Relaxed structures: InGa2BN4

In InGa2BN4, every Ga atom was replaced by Al or Sc. Each began in the structure of InGa2BN4, and the atoms and the lattice relaxed within its symmetry.

InGa2BN4 (Cm), unstable to distortion according to a learned potential, relaxed in PBE (VASP):
{"group": "Cm", "cell": {"a": 11.391, "b": 3.153, "c": 5.534, "beta": 116.32}, "sites": [["B", "2a", 0.2457, 0.5, 0.3909], ["Ga", "2a", 0.0144, 0, 0.3525], ["Ga", "2a", 0.4875, 0, 0.8173], ["In", "2a", 0.2537, 0, 0.9286], ["N", "2a", 0.0506, 0, 0.7244], ["N", "2a", 0.0847, 0.5, 0.2416], ["N", "2a", 0.2945, 0, 0.5807], ["N", "2a", 0.3189, 0.5, 0.214]]}

InAl2BN4 (Cm), unstable to distortion according to a learned potential, relaxed in PBE (VASP):
{"group": "Cm", "cell": {"a": 11.149, "b": 3.104, "c": 5.467, "beta": 116.58}, "sites": [["Al", "2a", 0.0158, 0, 0.3543], ["Al", "2a", 0.4891, 0, 0.8168], ["B", "2a", 0.2455, 0.5, 0.392], ["In", "2a", 0.2541, 0, 0.9302], ["N", "2a", 0.0464, 0, 0.7194], ["N", "2a", 0.0786, 0.5, 0.2341], ["N", "2a", 0.2969, 0, 0.5829], ["N", "2a", 0.3236, 0.5, 0.2203]]}

InSc2BN4 (Cm), held on the lattice of InGa2BN4, relaxed in PBE (VASP):
{"group": "Cm", "cell": {"a": 11.391, "b": 3.153, "c": 5.534, "beta": 116.32}, "sites": [["B", "2a", 0.2358, 0.5, 0.3816], ["In", "2a", 0.2574, 0, 0.9624], ["N", "2a", 0.0589, 0, 0.7352], ["N", "2a", 0.091, 0.5, 0.2034], ["N", "2a", 0.2668, 0, 0.5704], ["N", "2a", 0.3305, 0.5, 0.2528], ["Sc", "2a", 0.0379, 0, 0.357], ["Sc", "2a", 0.4716, 0, 0.7872]]}
